Sn2WSe4Te2 (P3m1)

Sn2WSe4Te2 was modelled from Mo2VSe4Te2 (P3m1) by replacing Mo by Sn, then replacing V by W.

Method
We optimised the atoms and lattice with plane-wave r2SCAN+rVV10 in VASP, keeping the symmetry. We then ran the hybrid HSE06 (VASP) and LAK (VASP) on the result. For comparison we relaxed it with rev-vdW-DF2 (VASP).

Computing times, on virtual CPUs of a shared Intel Xeon server
Method | k-points | One run
r2SCAN+rVV10 (VASP) | 9×9×2 | 4.4 min on 2 CPUs
rev-vdW-DF2 (VASP) | 9×9×2 | 2.1 min on 4 CPUs
LAK (VASP) | 9×9×2 | 15 min on 1 CPU
TM (VASP) | 9×9×2 | 39 min on 1 CPU
HSE06 (VASP) | 8×8×2 | 7.7 min on 16 CPUs
One run is the wall time to compute the 9-atom cell from scratch, at fixed geometry with those k-points, plus any analysis of its bands, orbitals and charges, which differs between methods. HSE06 (VASP) takes its exact exchange from every second k-point along each axis.

A machine-learned potential finds that this structure, once disturbed, distorts and gains at least 131 meV per atom. HSE06 tends to make a metal's bands too wide and its moments too large, so a GGA is often nearer to measurement. The density of states is a broadened average over interpolated bands, and can be 20% or more from the value at the Fermi level itself.

Properties
Property | r2SCAN+rVV10 | HSE06 | rev-vdW-DF2 | LAK
Formation energy (eV/atom) | −0.109 | n/a | −0.068 | n/a
Volume per atom (Å³) | 26.48 | n/a | 26.09 | n/a
Density of states at E_F (states/eV per atom) | 0.22 | 0.09 | 0.41 | 0.15

It has no band gap in r2SCAN+rVV10, and the states at the Fermi level are mainly Se p and W d. It has none in HSE06 either.

Structure
data_Sn2WSe4Te2
_symmetry_space_group_name_H-M 'P3m1'
_symmetry_Int_Tables_number 156
_cell_length_a 3.696
_cell_length_b 3.696
_cell_length_c 20.144
_cell_angle_alpha 90
_cell_angle_beta 90
_cell_angle_gamma 120
loop_
_atom_site_label
_atom_site_fract_x
_atom_site_fract_y
_atom_site_fract_z
W1 0 0 0.9973
Se1 0 0 0.5834
Se2 0 0 0.7543
Se3 0.3333 0.6667 0.2773
Se4 0.3333 0.6667 0.4482
Sn1 0 0 0.3627
Sn2 0.3333 0.6667 0.6687
Te1 0.3333 0.6667 0.0841
Te2 0.3333 0.6667 0.9108